Relaxed structures: WMoS2Se2

The amount of Fe in WMoS2Se2 was varied, by putting it in place of one Mo atom in cells of 54 and 24 atoms. In each cell the atoms and the lattice relaxed.

Fe substituting for Mo in WMoS2Se2 (P-6m2), 11.1% Fe, spin-polarized, relaxed in r2SCAN+D3(BJ) (VASP):
{"group": "P-6m2", "cell": {"a": 9.716, "c": 12.622}, "sites": [["Fe", "1b", 0, 0, 0.5], ["Mo", "1d", "1/3", "2/3", 0.5], ["Mo", "1f", "2/3", "1/3", 0.5], ["Mo", "6m", 0.0007, 0.3365, 0.5], ["S", "6n", 0.2146, 0.1073, 0.3845], ["S", "6n", 0.2221, 0.4443, 0.3785], ["S", "6n", 0.556, 0.1119, 0.3781], ["Se", "2g", 0, 0, 0.1336], ["Se", "2h", "1/3", "2/3", 0.1335], ["Se", "2i", "2/3", "1/3", 0.1336], ["Se", "12o", 0.3333, 0.0001, 0.1338], ["W", "3j", 0.2221, 0.4442, 0], ["W", "3j", 0.2222, 0.1111, 0], ["W", "3j", 0.5555, 0.111, 0]]}

Fe substituting for Mo in WMoS2Se2 (P-6m2), 11.1% Fe, spin-polarized, relaxed in rev-vdW-DF2 (VASP):
{"group": "P-6m2", "cell": {"a": 9.713, "c": 12.632}, "sites": [["Fe", "1b", 0, 0, 0.5], ["Mo", "1d", "1/3", "2/3", 0.5], ["Mo", "1f", "2/3", "1/3", 0.5], ["Mo", "6m", 0.0008, 0.3361, 0.5], ["S", "6n", 0.2134, 0.1067, 0.3836], ["S", "6n", 0.2222, 0.4444, 0.3775], ["S", "6n", 0.5559, 0.1119, 0.3771], ["Se", "2g", 0, 0, 0.1354], ["Se", "2h", "1/3", "2/3", 0.1353], ["Se", "2i", "2/3", "1/3", 0.1353], ["Se", "12o", 0.3333, 0.0001, 0.1356], ["W", "3j", 0.2221, 0.4442, 0], ["W", "3j", 0.2222, 0.1111, 0], ["W", "3j", 0.5555, 0.111, 0]]}

Fe substituting for Mo in WMoS2Se2 (P-6m2), 25% Fe, spin-polarized, relaxed in r2SCAN+D3(BJ) (VASP):
{"group": "P-6m2", "cell": {"a": 6.484, "c": 12.588}, "sites": [["Fe", "1b", 0, 0, 0.5], ["Mo", "3k", 0.001, 0.5005, 0.5], ["S", "2h", "1/3", "2/3", 0.3784], ["S", "6n", 0.3276, 0.1638, 0.3819], ["Se", "2g", 0, 0, 0.1339], ["Se", "6n", 0.5001, 0.0001, 0.134], ["W", "1c", "1/3", "2/3", 0], ["W", "3j", 0.3333, 0.1667, 0]]}

Fe substituting for Mo in WMoS2Se2 (P-6m2), 25% Fe, spin-polarized, relaxed in rev-vdW-DF2 (VASP):
{"group": "P-6m2", "cell": {"a": 6.475, "c": 12.597}, "sites": [["Fe", "1b", 0, 0, 0.5], ["Mo", "3k", 0.0016, 0.5008, 0.5], ["S", "2h", "1/3", "2/3", 0.3768], ["S", "6n", 0.3253, 0.1627, 0.3815], ["Se", "2g", 0, 0, 0.1358], ["Se", "6n", 0.5001, 0.0002, 0.136], ["W", "1c", "1/3", "2/3", 0], ["W", "3j", 0.3333, 0.1667, 0]]}
